Crystal record: FeW3B4 (Pc)

FeW3B4 was derived from WB (I41/amd) by replacing 25% of the W by Fe in an ordered pattern.

How was it computed?
We optimised the atoms and lattice with plane-wave r2SCAN in VASP, keeping the symmetry. For comparison we relaxed it with PBEsol (VASP).

Computing times, on virtual CPUs of a shared Intel Xeon server
Method | k-points | One run
r2SCAN (VASP) | 7×7×7 | not given
PBEsol (VASP) | 7×7×7 | not given
PBEsol+DMFT (w2dynamics) | 8×8×4 | 13 min on 8 CPUs
One run is the wall time to compute the 16-atom cell from scratch, at fixed geometry with those k-points, plus any analysis of its bands, orbitals and charges, which differs between methods. DMFT's k-points and times are for primitive cells, which can have fewer atoms, and one run covers its bands and all the iterations of its loop.

r2SCAN tends to overstate a metal's moments. Bulk FeW3B4 was computed with parallel spins. At its relaxed geometry under PBEsol, one antiparallel start ends within 15 meV per magnetic atom, so the true order is left open. That test may not hold for r2SCAN, which finds much larger moments.

Where are the atoms?
The crystal is monoclinic (Pc). Its primitive cell in POSCAR format:
FeW3B4
1.0
-3.1032 3.1032 0
-3.1017 -3.1017 0.0081
1.5398 1.5398 8.3061
B Fe W
8 2 6
Direct
0.5046 0.3408 0.6914
0.9962 0.8486 0.6897
0.7479 0.6556 0.8133
0.2482 0.1568 0.8132
0.7454 0.3408 0.1914
0.2538 0.8486 0.1897
0.0018 0.1568 0.3132
0.5021 0.6556 0.3133
0.5037 0.1967 0.3917
0.7463 0.1967 0.8917
0.0006 0.6957 0.3946
0.7487 0.8041 0.1026
0.2515 0.3017 0.1035
0.2494 0.6957 0.8946
0.9985 0.3017 0.6035
0.5013 0.8041 0.6026

What does the calculation predict?
Formation energy (eV/atom): r2SCAN gives −0.293, PBEsol gives −0.366
Spin moment per atom (μB): r2SCAN gives 0.32, PBEsol gives 0.11
Volume per atom (Å³): r2SCAN gives 10.00, PBEsol gives 9.79

It has no band gap in r2SCAN, and the states at the Fermi level are mainly W d and Fe d. Dynamical mean-field theory (PBEsol+DMFT in w2dynamics; U = 6.6 eV and J = 0.82 eV on Fe d) describes the paramagnet at 600 K. Such results depend on U and J. The paramagnet is a metal whose quasiparticles are damped, so its mass enhancement is rough. It has a mass enhancement of 1.9 and unscreened d moments of up to 1.1 μB.

What is known of its stability?
At 0 K, the machine-learned potential MACE-MPA-0 finds no imaginary vibration in a supercell of 64 atoms. Its r2SCAN energy of mixing from WB and FeB in the I41/amd structure is +47 meV/atom.